Relaxed structures: Sn3GeO8

One point defect at a time was put into Sn3GeO8: O vacancy (site 2 of 3); Sn vacancy (site 1 of 2); H interstitial. The perfect cell has 24 atoms. Its lattice was held, and the atoms relaxed.

A neutral Sn vacancy (site 1 of 2) in Sn3GeO8 (Cmmm), 24-atom cell, spin-polarized, relaxed in PBEsol (VASP):
{"group": "Immm", "cell": {"a": 6.613, "b": 6.64, "c": 12.554}, "sites": [["Ge", "4j", 0, 0.5, 0.2477], ["O", "4e", 0.1887, 0, 0], ["O", "4f", 0.193, 0, 0.5], ["O", "8l", 0, 0.3098, 0.3544], ["O", "8l", 0, 0.313, 0.1319], ["O", "8m", 0.2072, 0, 0.2512], ["Sn", "2d", 0, 0.5, 0], ["Sn", "4i", 0, 0, 0.1277], ["Sn", "4i", 0, 0, 0.3743]]}

A neutral H interstitial in Sn3GeO8 (Cmmm), 24-atom cell, relaxed in PBEsol (VASP):
25
Lattice="6.6131 0 0 0 -6.6398 0 -3.3065 3.3199 -6.2768" pbc="T T T"
O -2.115 -3.19 -6.27
O -1.307 -0.111 -6.268
O 1.948 3.198 -6.274
Sn -0.088 3.262 -6.262
Sn 3.179 -3.162 -4.677
Sn 0.016 -0.084 -4.669
O 0.043 -2.13 -4.608
O 3.156 -1.143 -4.608
O 3.56 1.354 -4.62
O -0.284 1.996 -4.602
H -2.049 1.486 -4.54
O 1.851 -3.452 -3.155
O 4.605 -3.226 -3.162
O -1.434 -0.102 -3.155
Ge -0.081 -3.345 -3.146
O 1.371 0.109 -3.139
Ge 3.265 -0.071 -3.046
O -0.15 -4.586 -1.7
O 0.03 -2.072 -1.705
O 3.343 -5.436 -1.647
Sn 3.259 -3.379 -1.615
O 3.16 -1.308 -1.646
Sn -0.062 -0.01 -1.615
Sn -0.024 -3.329 -0.072
O 4.568 -3.223 -0.003
